Relaxed structures: Ga3Al3N4As2

In Ga3Al3N4As2, one N atom in 8 (site 3 of 4) was replaced by C or Si. All runs used one cell of 24 atoms, in which the atoms and the lattice relaxed.

Ga3Al3N4As2 (P1), relaxed in PBE (VASP):
24
Lattice="0.0198 -3.4382 5.68 -0.0213 -3.4377 -5.6797 8.9603 1.721 0.0327" pbc="T T T"
N 2.063 -3.437 -5.01
Ga 2.273 -3.434 -3.023
Ga 7.966 -3.438 -3.047
Ga 4.695 -1.718 -2.961
N 3.994 -3.437 -2.117
As 1.076 -5.152 -2.046
As 1.076 -1.714 -2.047
As 6.821 -1.719 -2.029
Al 3.972 -3.437 -0.099
Al 3.972 0.001 -0.099
Al 1.05 -5.157 0.366
Al 6.927 -5.157 0.377
Al 1.051 -1.719 0.366
Al 6.928 -1.719 0.377
N 4.873 -5.157 0.641
N 4.874 -1.719 0.641
N 2.084 -3.437 0.67
N 7.971 -3.438 0.686
N 7.972 0 0.686
Ga 7.986 -3.438 2.633
Ga 2.294 -3.434 2.657
Ga 4.716 -1.719 2.719
N 4.015 -3.437 3.563
As 6.842 -1.719 3.65

C substituting for N (site 3 of 4) in Ga3Al3N4As2 (P1), 1 in 8, relaxed in PBE (VASP):
24
Lattice="0.017 -3.3363 5.7496 -0.0171 -3.3368 -5.7499 9.1254 1.6685 0.0271" pbc="T T T"
Ga 8.089 -3.354 -3.09
Ga 2.384 -3.342 -3.11
Ga 4.771 -1.695 -3.014
C 4.061 -3.34 -2.153
As 1.028 -4.981 -2.066
As 6.917 -1.616 -2.058
As 1.077 -1.691 -2.036
Al 4.083 -3.337 -0.103
Al 4.083 0.002 -0.11
Al 1.079 -4.998 0.357
Al 7.033 -5.005 0.383
Al 1.061 -1.673 0.391
Al 7.033 -1.667 0.364
N 5.001 -5.003 0.645
N 5.004 -1.67 0.64
N 2.112 -3.337 0.729
N 8.122 -3.333 0.687
N 2.111 0.002 0.661
N 8.112 -0.003 0.718
Ga 8.207 -3.32 2.618
Ga 2.365 -3.332 2.707
Ga 4.789 -1.642 2.729
N 4.073 -3.333 3.595
As 6.915 -1.724 3.714

Si substituting for N (site 3 of 4) in Ga3Al3N4As2 (P1), 1 in 8, relaxed in PBE (VASP) (doubtful):
24
Lattice="-0.0539 -3.4989 5.935 -0.0766 -3.5119 -5.9423 8.9026 1.9245 0.0215" pbc="T T T"
Ga 2.053 -3.776 -3.472
Ga 7.721 -3.27 -3.257
Ga 4.761 -1.47 -3.198
As 0.859 -5.321 -2.132
Si 3.899 -3.292 -2.131
As 1.217 -1.97 -2.142
As 6.856 -1.425 -2.118
Al 3.934 0.029 -0.139
Al 3.853 -3.444 0.246
Al 0.916 -5.22 0.339
Al 6.778 -5.073 0.347
Al 0.946 -1.817 0.313
Al 6.824 -1.62 0.343
N 1.988 -0.009 0.534
N 4.826 -5.1 0.703
N 4.839 -1.681 0.693
N 7.869 0.171 0.715
N 7.838 -3.323 0.756
N 1.932 -3.508 0.859
Ga 7.942 -3.209 2.741
Ga 4.603 -1.796 2.737
Ga 2.135 -3.561 2.885
N 3.912 -3.37 3.704
As 6.709 -1.483 3.81
